Ag2MnSiO4 (P-3m1)

The starting structure is that of AgNiO2 (P6_3/mmc), with Ni replaced by equal parts of Mn and Si in one ordered arrangement.

How was it computed?
We optimised the atoms and lattice with plane-wave PBE+D3(BJ) in VASP, keeping the symmetry. We then ran local-orbital PBE+U (GPAW; U = 3.9 eV on Mn 3d) on the result.

Computing times, on virtual CPUs of a shared server
Method | k-points | One run
PBE+D3(BJ) (VASP) | 17×17×3 | not given
PBE+U (GPAW) | 17×17×3 | 34 min on 6 CPUs
One run is the wall time to compute the 8-atom cell from scratch, at fixed geometry with those k-points, plus any analysis of its bands, orbitals and charges, which differs between methods.

The density of states is a broadened average over interpolated bands, and can be 20% or more from the value at the Fermi level itself. PBE+D3(BJ) often misses the gap of magnetic compounds like this one. The formation energy's elemental references include antiferromagnetic fcc Mn. Bulk Ag2MnSiO4 was computed with parallel spins. At its relaxed geometry under PBEsol, the lower of two antiparallel starts ends within 15 meV per magnetic atom, so the true order is left open.

Where are the atoms?
{"space_group": "P-3m1 (No. 164)", "abc_angstrom": [2.763, 2.763, 15.504], "angles": [90, 90, 120], "sites": [["O", "2d", 0.3333, 0.6667, 0.433], ["O", "2d", 0.3333, 0.6667, 0.0576], ["Si", "1a", 0, 0, 0], ["Mn", "1b", 0, 0, 0.5], ["Ag", "2d", 0.3333, 0.6667, 0.2653]]}

What does the calculation predict?
Property | PBE+D3(BJ) | PBE+U
Formation energy (eV/atom) | −1.425 | n/a
Spin moment per atom (μB) | 0.34 | 0.40
Volume per atom (Å³) | 12.81 | n/a
Density of states at E_F (states/eV per atom) | 0.20 | 0.17

It has no band gap in PBE+D3(BJ), and the states at the Fermi level are mainly Mn d.